Crystal record: Co4Al3Si (P4/mmm)

This crystal was modelled from Fe4Al3Si (P4/mmm) by replacing Fe by Co.

Structure relaxed by PBEsol in the program VASP. Relaxed separately: the machine-learned potential MACE-MPA-0 and r2SCAN (VASP).

Computing times, on virtual CPUs of a shared AMD EPYC server
Method | k-points | One run
PBEsol (VASP) | 14×14×4 | not given
r2SCAN (VASP) | 14×14×4 | not given
MGGAC (VASP) | 14×14×4 | not given
MACE-MPA-0 | n/a | under 1 s on 1 CPU
PBEsol+DMFT (w2dynamics) | 12×12×4 | 12 min on 8 CPUs
One run is the wall time to compute the 8-atom cell from scratch, at fixed geometry with those k-points, plus any analysis of its bands, orbitals and charges, which differs between methods. DMFT's k-points and times are for primitive cells, which can have fewer atoms, and one run covers its bands and all the iterations of its loop.

The orbital moments come from the runs for the magnetic anisotropy, which add spin-orbit coupling to each method's collinear density on a finer k-mesh than the one listed (in the first method, 23×23×6), with the spins along the crystal's main axis of symmetry. The element is Co. Such a moment is a mean over its atoms, is positive along an atom's spin, and counts only what lies near the atom, in a way that differs between programs. In tests, PBEsol's were about right for Ni, but 25 to 40% below the measured ones for Fe and Co. Bulk Co4Al3Si (Co4Al3Si) was computed with parallel spins. At its relaxed geometry under PBEsol, one antiparallel start ends about 15 meV per magnetic atom higher, and no other order was tried.

The crystal is tetragonal (P4/mmm). Its primitive cell in POSCAR format:
Co4Al3Si
1.0
2.795 0 0
0 2.795 0
0 0 11.3064
Al Si Co
3 1 4
Direct
0.5 0.5 0
0.5 0.5 0.252
0.5 0.5 0.748
0.5 0.5 0.5
0 0 0.1275
0 0 0.8725
0 0 0.3855
0 0 0.6145

At 0 K, MACE-MPA-0 finds no imaginary vibration in a supercell of 32 atoms.

Property | PBEsol | MACE-MPA-0 | r2SCAN
Formation energy (eV/atom) | −0.637 | −0.593 | −0.558
Spin moment per atom (μB) | 0.14 | n/a | 0.20
Volume per atom (Å³) | 11.04 | 11.27 | 11.07
Orbital moment of the most magnetic element (μB) | 0.007 | n/a | n/a
Bulk modulus (GPa) | n/a | 202 | n/a

It has no band gap in PBEsol, and the states at the Fermi level are mainly Co d. Dynamical mean-field theory (PBEsol+DMFT in w2dynamics; U = 7.3 eV and J = 0.88 eV on Co d) describes the paramagnet at 600 K. Such results depend on U and J. The paramagnet is a Fermi liquid. It has a mass enhancement of 1.5 and no large unscreened d moment.